Crystal record: GePb3 (P2/m)

This crystal was built from GeSi3 (P2/m; itself made from Si by substitution) by replacing Si by Pb.

The geometry is from LDA (420 eV cutoff) under symmetry constraints. Values from the machine-learned potential PET-OMAD-S and r2SCAN follow a separate relaxation.

Computing times, on virtual CPUs of a shared Intel Xeon (Granite Rapids) server
Method | k-points | One run
LDA | 5×8×5 | 2.3 min on 1 CPU
r2SCAN | 5×8×5 | 2.7 min on 1 CPU
PET-OMAD-S | n/a | under 1 s on 1 CPU
One run is the wall time to compute the 8-atom cell from scratch, at fixed geometry with those k-points, plus any analysis of its bands, orbitals and charges, which differs between methods.

An atom moved by 1.9 Å as the cell relaxed, so its bonds may not be those that it was built with. The cell's proportions changed by 30% as it relaxed. The density of states is a broadened average over interpolated bands, and can be 20% or more from the value at the Fermi level itself. LDA: This metal's shear constants change too much with the k-mesh or smearing to give.

The crystal is monoclinic (P2/m). Its primitive cell in JSON:
{"lattice_angstrom": [[6.6253, 0.0, 0.2888], [0.0, 4.8738, 0.0], [-1.928, 0.0, 6.59]], "species": ["Pb", "Pb", "Pb", "Pb", "Pb", "Pb", "Ge", "Ge"], "fractional": [[0.2265, 0.0, 0.442], [0.7735, 0.0, 0.558], [0.7614, 0.0, 0.0513], [0.5159, 0.5, 0.2566], [0.4841, 0.5, 0.7434], [0.2386, 0.0, 0.9487], [0.0418, 0.5, 0.1951], [0.9582, 0.5, 0.8049]]}

Method | Formation energy (eV/atom) | Volume per atom (Å³) | Bulk modulus (GPa) | Density of states at E_F (states/eV per atom)
LDA | 0.115 | 26.94 | 49 | 0.54
PET-OMAD-S | 0.115 | 27.93 | 38 | n/a
r2SCAN | n/a | 29.26 | n/a | 0.49

It has no band gap in LDA, and the states at the Fermi level are mainly Pb p and Ge p.

At 0 K, PET-OMAD-S finds a vibration that is very soft or unstable. In LDA it is unstable against its elements.